Relaxed structures: FeBi2PbO6

The Pb and Bi atoms of FeBi2PbO6 were arranged in different patterns on the sites that they share. All patterns used one cell of 20 atoms with 6 of these sites, and the atoms and the lattice relaxed.

FeBi2PbO6 (R3), R3 order with 100% unlike pairs, spin-polarized, relaxed in r2SCAN (VASP):
{"group": "R3", "cell": {"a": 5.864, "c": 14.622}, "sites": [["Bi", "3a", 0, 0, 0.2205], ["Bi", "3a", 0, 0, 0.7227], ["Fe", "3a", 0, 0, 0.5076], ["O", "9b", 0.0062, 0.5908, 0.7839], ["O", "9b", 0.0338, 0.2744, 0.6085], ["Pb", "3a", 0, 0, 0.9992]]}

FeBi2PbO6 (R3), R3 order with 100% unlike pairs, spin-polarized, relaxed in PBEsol (VASP):
{"group": "R3", "cell": {"a": 5.817, "c": 14.623}, "sites": [["Bi", "3a", 0, 0, 0.2217], ["Bi", "3a", 0, 0, 0.7244], ["Fe", "3a", 0, 0, 0.5087], ["O", "9b", 0.0008, 0.5956, 0.784], ["O", "9b", 0.0296, 0.2742, 0.6067], ["Pb", "3a", 0, 0, 0.0003]]}

FeBi2PbO6 (R3), R3 order with 42% unlike pairs, spin-polarized, relaxed in r2SCAN (VASP):
{"group": "R3", "cell": {"a": 5.959, "c": 13.845}, "sites": [["Bi", "3a", 0, 0, 0.2722], ["Bi", "3a", 0, 0, 0.985], ["Fe", "3a", 0, 0, 0.4935], ["O", "9b", 0.0363, 0.6061, 0.2386], ["O", "9b", 0.1171, 0.3803, 0.0608], ["Pb", "3a", 0, 0, 0.7237]]}

FeBi2PbO6 (R3), R3 order with 42% unlike pairs, spin-polarized, relaxed in PBEsol (VASP) (doubtful):
{"group": "R3", "cell": {"a": 5.963, "c": 13.203}, "sites": [["Bi", "3a", 0, 0, 0.265], ["Bi", "3a", 0, 0, 0.9852], ["Fe", "3a", 0, 0, 0.489], ["O", "9b", 0.0436, 0.7684, 0.5723], ["O", "9b", 0.1183, 0.3936, 0.0648], ["Pb", "3a", 0, 0, 0.7224]]}

FeBi2PbO6 (R3), R3 order with 29% unlike pairs, spin-polarized, relaxed in PBEsol (VASP) (doubtful):
{"group": "R3", "cell": {"a": 5.723, "c": 29.765}, "sites": [["Bi", "3a", 0, 0, 0.1095], ["Bi", "3a", 0, 0, 0.5008], ["Bi", "3a", 0, 0, 0.6101], ["Bi", "3a", 0, 0, 0.8677], ["Fe", "3a", 0, 0, 0.257], ["Fe", "3a", 0, 0, 0.7621], ["O", "9b", 0.009, 0.414, 0.8899], ["O", "9b", 0.0227, 0.4301, 0.3966], ["O", "9b", 0.0938, 0.7053, 0.9613], ["O", "9b", 0.0987, 0.7031, 0.4707], ["Pb", "3a", 0, 0, 0.366], ["Pb", "3a", 0, 0, 0.9983]]}
